Relaxed structures: CaAl2Ge2

A uniaxial stress strained CaAl2Ge2 along [0001]. Positive strain is tensile. The atoms and the rest of the lattice relaxed, so that the only stress is the imposed one.

CaAl2Ge2 (P-3m1), relaxed in PBE (VASP):
{"group": "P-3m1", "cell": {"a": 4.205, "c": 7.16}, "sites": [["Al", "2d", "1/3", "2/3", 0.6285], ["Ca", "1a", 0, 0, 0], ["Ge", "2d", "1/3", "2/3", 0.2593]]}

CaAl2Ge2 (P-3m1), -0.8% uniaxial strain along [0001], relaxed in PBE (VASP):
{"group": "P-3m1", "cell": {"a": 4.211, "c": 7.102}, "sites": [["Al", "2d", "1/3", "2/3", 0.6295], ["Ca", "1a", 0, 0, 0], ["Ge", "2d", "1/3", "2/3", 0.2585]]}

CaAl2Ge2 (P-3m1), +0.8% uniaxial strain along [0001], relaxed in PBE (VASP):
{"group": "P-3m1", "cell": {"a": 4.199, "c": 7.217}, "sites": [["Al", "2d", "1/3", "2/3", 0.6274], ["Ca", "1a", 0, 0, 0], ["Ge", "2d", "1/3", "2/3", 0.2601]]}

CaAl2Ge2 (P-3m1), +1.6% uniaxial strain along [0001], relaxed in PBE (VASP):
{"group": "P-3m1", "cell": {"a": 4.194, "c": 7.274}, "sites": [["Al", "2d", "1/3", "2/3", 0.6265], ["Ca", "1a", 0, 0, 0], ["Ge", "2d", "1/3", "2/3", 0.2609]]}

CaAl2Ge2 (P-3m1), +1.6% uniaxial strain along [0001], other dimensions held, relaxed in PBE (VASP):
{"group": "P-3m1", "cell": {"a": 4.205, "c": 7.274}, "sites": [["Al", "2d", "1/3", "2/3", 0.6268], ["Ca", "1a", 0, 0, 0], ["Ge", "2d", "1/3", "2/3", 0.2611]]}
